CaPd2P2 (P4/mmm)

The starting structure is a calculated one from the Alexandria database (agm002177659).

Our DFT code relaxed the cell in r2SCAN, with our DFT code's soft PAW datasets, plane waves to 500 eV, Gaussian smearing of 0.1 eV. A copy was also relaxed with the hybrid HSE06 (our DFT code).

Computing times, on virtual CPUs of a shared AMD EPYC server
Method | k-points | One run
r2SCAN (our DFT code) | 9×9×8 | 32 s on 1 CPU
r2SCAN-L (VASP) | 9×9×8 | not given
LAK (VASP) | 9×9×8 | not given
HSE06 (our DFT code) | 7×7×7 | 51 s on 2 CPUs
HSE03+SOC (our DFT code) | 7×7×7 | 90 s on 8 CPUs
PBEsol+DMFT (w2dynamics) | 12×12×10 | not given
One run is the wall time to compute the 5-atom cell from scratch, at fixed geometry with those k-points, plus any analysis of its bands, orbitals and charges, which differs between methods. DMFT's k-points and times are for primitive cells, which can have fewer atoms, and one run covers its bands and all the iterations of its loop.

The formation energy's elemental references include orthorhombic P. The plasma energy is the unscreened one, from the bands' slopes on the Fermi surface, which was sampled on a fine grid of its own, and not on the k-mesh. It is not the plasmon's energy, which is shifted by transitions between bands. Among metals that have been measured, Drude fits to optical data mostly come within 10% of such values for simple and noble metals. They are up to about 40% lower for transition metals and their compounds, and lower still for strongly correlated ones. The mean over directions is a root mean square. The resistivity is only the part that phonons cause in a perfect, ordered crystal, by the Boltzmann equation with harmonic phonons and no thermal expansion. In tests, half of 74 compounds measured 1.1 to 2 times r2SCAN's value, or 1.2 to 2.1 times PBEsol's, in part from their defects. A quarter measured more, carbides often several times as much, and a few about a third less than was computed. The mean over directions is the inverse of the mean conductivity, and is near a polycrystal's value. HSE06 tends to make a metal's bands too wide and its moments too large, so a GGA is often nearer to measurement.

{"space_group": "P4/mmm (No. 123)", "abc_angstrom": [4.104, 4.104, 5.006], "angles": [90, 90, 90], "sites": [["P", "2h", 0.5, 0.5, 0.2195], ["Ca", "1a", 0, 0, 0], ["Pd", "2e", 0, 0.5, 0.5]]}

At 0 K, r2SCAN finds no imaginary vibration in a supercell of 90 atoms.

Method | Formation energy (eV/atom) | Volume per atom (Å³) | Resistivity from phonons at 300 K (mean over directions), in μΩ cm | Drude plasma energy (mean over directions), in eV
r2SCAN | −0.892 | 16.87 | 22.4 | 4.69
HSE06 | −0.952 | 16.81 | n/a | n/a

It has no band gap in r2SCAN. It has none in HSE06 or HSE03+SOC either. Dynamical mean-field theory (PBEsol+DMFT in w2dynamics; U = 5.1 eV and J = 0.7 eV on Pd d; a static U of 2 eV on P p) describes the paramagnet at 600 K. Such results depend on U and J, and some true Mott insulators stay metals. The paramagnet is a Fermi liquid. It has a mass enhancement of 1.0 and no large unscreened d moment.

A sample of this composition has been made, with a cell that fits I4/mmm (Blawat et al., 2020).